Relaxed structures: WAs2

In WAs2, every As atom was replaced by P or Ge. Each began in the structure of WAs2, and the atoms and the lattice relaxed within its symmetry.

WAs2 (I4/mmm), unstable to distortion according to a learned potential, relaxed in r2SCAN+D3(BJ) (VASP):
{"group": "I4/mmm", "cell": {"a": 3.091, "c": 11.39}, "sites": [["As", "4e", 0, 0, 0.3682], ["W", "2a", 0, 0, 0]]}

WAs2 (I4/mmm), unstable to distortion according to a learned potential, relaxed in LDA (GPAW):
{"group": "I4/mmm", "cell": {"a": 3.082, "c": 10.913}, "sites": [["As", "4e", 0, 0, 0.3643], ["W", "2a", 0, 0, 0]]}

WP2 (I4/mmm), relaxed in r2SCAN+D3(BJ) (VASP):
{"group": "I4/mmm", "cell": {"a": 3.217, "c": 7.788}, "sites": [["P", "4e", 0, 0, 0.3319], ["W", "2a", 0, 0, 0]]}

WP2 (I4/mmm), relaxed in LDA (GPAW):
{"group": "I4/mmm", "cell": {"a": 3.193, "c": 7.784}, "sites": [["P", "4e", 0, 0, 0.3316], ["W", "2a", 0, 0, 0]]}

WGe2 (I4/mmm), relaxed in r2SCAN+D3(BJ) (VASP):
{"group": "I4/mmm", "cell": {"a": 3.308, "c": 8.145}, "sites": [["Ge", "4e", 0, 0, 0.3373], ["W", "2a", 0, 0, 0]]}

WP2 (I4/mmm), held on the lattice of WAs2, relaxed in r2SCAN+D3(BJ) (VASP):
{"group": "I4/mmm", "cell": {"a": 3.091, "c": 11.391}, "sites": [["P", "4e", 0, 0, 0.3849], ["W", "2a", 0, 0, 0]]}

WP2 (I4/mmm), held on the lattice of WAs2, relaxed in PBE+D3(BJ) (VASP) (doubtful: it relaxed to a cell whose proportions differ from the given one's by over 8%):
{"group": "I4/mmm", "cell": {"a": 3.128, "c": 10.612}, "sites": [["P", "4e", 0, 0, 0.3767], ["W", "2a", 0, 0, 0]]}

WP2 (I4/mmm), held on the lattice of WAs2, relaxed in LDA (GPAW):
{"group": "I4/mmm", "cell": {"a": 3.081, "c": 10.922}, "sites": [["P", "4e", 0, 0, 0.3797], ["W", "2a", 0, 0, 0]]}
